Relaxed structures: InLiO

Biaxial strain was applied to InLiO in the (001) plane. Positive strain is tensile. Indices refer to the conventional cell of the ordered crystal (P4/mmm). The atoms and the rest of the lattice relaxed, so that the only stress is the imposed one.

InLiO (P4/mmm), -0.75% biaxial strain in the (001) plane, relaxed in PBEsol (VASP):
{"group": "P4/mmm", "cell": {"a": 2.961, "c": 4.468}, "sites": [["In", "1d", 0.5, 0.5, 0.5], ["Li", "1a", 0, 0, 0], ["O", "1c", 0.5, 0.5, 0]]}

InLiO (P4/mmm), -0.75% biaxial strain in the (001) plane, relaxed in LDA (ABINIT):
{"group": "P4/mmm", "cell": {"a": 2.907, "c": 4.418}, "sites": [["In", "1d", 0.5, 0.5, 0.5], ["Li", "1a", 0, 0, 0], ["O", "1c", 0.5, 0.5, 0]]}

InLiO (P4/mmm), -0.75% biaxial strain in the (001) plane, relaxed in r2SCAN (VASP):
{"group": "P4/mmm", "cell": {"a": 2.961, "c": 4.479}, "sites": [["In", "1d", 0.5, 0.5, 0.5], ["Li", "1a", 0, 0, 0], ["O", "1c", 0.5, 0.5, 0]]}

InLiO (P4/mmm), -1.5% biaxial strain in the (001) plane, relaxed in PBEsol (VASP):
{"group": "P4/mmm", "cell": {"a": 2.938, "c": 4.474}, "sites": [["In", "1d", 0.5, 0.5, 0.5], ["Li", "1a", 0, 0, 0], ["O", "1c", 0.5, 0.5, 0]]}

InLiO (P4/mmm), -1.5% biaxial strain in the (001) plane, relaxed in LDA (ABINIT):
{"group": "P4/mmm", "cell": {"a": 2.885, "c": 4.424}, "sites": [["In", "1d", 0.5, 0.5, 0.5], ["Li", "1a", 0, 0, 0], ["O", "1c", 0.5, 0.5, 0]]}

InLiO (P4/mmm), -1.5% biaxial strain in the (001) plane, relaxed in r2SCAN (VASP):
{"group": "P4/mmm", "cell": {"a": 2.938, "c": 4.486}, "sites": [["In", "1d", 0.5, 0.5, 0.5], ["Li", "1a", 0, 0, 0], ["O", "1c", 0.5, 0.5, 0]]}

InLiO (P4/mmm), -2.25% biaxial strain in the (001) plane, relaxed in PBEsol (VASP):
{"group": "P4/mmm", "cell": {"a": 2.916, "c": 4.481}, "sites": [["In", "1d", 0.5, 0.5, 0.5], ["Li", "1a", 0, 0, 0], ["O", "1c", 0.5, 0.5, 0]]}

InLiO (P4/mmm), -2.25% biaxial strain in the (001) plane, relaxed in LDA (ABINIT):
{"group": "P4/mmm", "cell": {"a": 2.863, "c": 4.431}, "sites": [["In", "1d", 0.5, 0.5, 0.5], ["Li", "1a", 0, 0, 0], ["O", "1c", 0.5, 0.5, 0]]}

InLiO (P4/mmm), -2.25% biaxial strain in the (001) plane, relaxed in r2SCAN (VASP):
{"group": "P4/mmm", "cell": {"a": 2.916, "c": 4.493}, "sites": [["In", "1d", 0.5, 0.5, 0.5], ["Li", "1a", 0, 0, 0], ["O", "1c", 0.5, 0.5, 0]]}

InLiO (P4/mmm), -2.25% biaxial strain in the (001) plane, other dimensions held, relaxed in PBEsol (VASP):
{"group": "P4/mmm", "cell": {"a": 2.916, "c": 4.461}, "sites": [["In", "1d", 0.5, 0.5, 0.5], ["Li", "1a", 0, 0, 0], ["O", "1c", 0.5, 0.5, 0]]}

InLiO (P4/mmm), -2.25% biaxial strain in the (001) plane, other dimensions held, relaxed in LDA (ABINIT):
{"group": "P4/mmm", "cell": {"a": 2.863, "c": 4.412}, "sites": [["In", "1d", 0.5, 0.5, 0.5], ["Li", "1a", 0, 0, 0], ["O", "1c", 0.5, 0.5, 0]]}

InLiO (P4/mmm), -2.25% biaxial strain in the (001) plane, other dimensions held, relaxed in r2SCAN (VASP):
{"group": "P4/mmm", "cell": {"a": 2.916, "c": 4.472}, "sites": [["In", "1d", 0.5, 0.5, 0.5], ["Li", "1a", 0, 0, 0], ["O", "1c", 0.5, 0.5, 0]]}
